Relaxed structures: InF3

Hydrostatic pressure was applied to InF3. The atoms and the lattice relaxed at each pressure.

InF3 (R-3c), relaxed in LDA (SIESTA):
{"group": "R-3c", "cell": {"a": 5.008, "c": 14.691}, "sites": [["F", "18e", 0, 0.3304, 0.75], ["In", "6b", 0, 0, 0]]}

InF3 (R-3c), at 4 GPa, relaxed in r2SCAN (VASP):
{"group": "R-3c", "cell": {"a": 4.964, "c": 14.773}, "sites": [["F", "18e", 0, 0.3294, 0.25], ["In", "6b", 0, 0, 0]]}

InF3 (R-3c), at 4 GPa, relaxed in LDA (SIESTA):
{"group": "R-3c", "cell": {"a": 4.864, "c": 14.552}, "sites": [["F", "18e", 0, 0.3148, 0.75], ["In", "6b", 0, 0, 0]]}

InF3 (R-3c), at 8 GPa, relaxed in r2SCAN (VASP):
{"group": "R-3c", "cell": {"a": 4.862, "c": 14.632}, "sites": [["F", "18e", 0, 0.3184, 0.75], ["In", "6b", 0, 0, 0]]}

InF3 (R-3c), at 8 GPa, relaxed in LDA (SIESTA):
{"group": "R-3c", "cell": {"a": 4.796, "c": 14.337}, "sites": [["F", "18e", 0, 0.3068, 0.25], ["In", "6b", 0, 0, 0]]}

InF3 (R-3c), at 12 GPa, relaxed in r2SCAN (VASP):
{"group": "R-3c", "cell": {"a": 4.802, "c": 14.441}, "sites": [["F", "18e", 0, 0.3114, 0.75], ["In", "6b", 0, 0, 0]]}

InF3 (R-3c), at 12 GPa, relaxed in LDA (SIESTA):
{"group": "R-3c", "cell": {"a": 4.762, "c": 14.04}, "sites": [["F", "18e", 0, 0.3007, 0.25], ["In", "6b", 0, 0, 0]]}
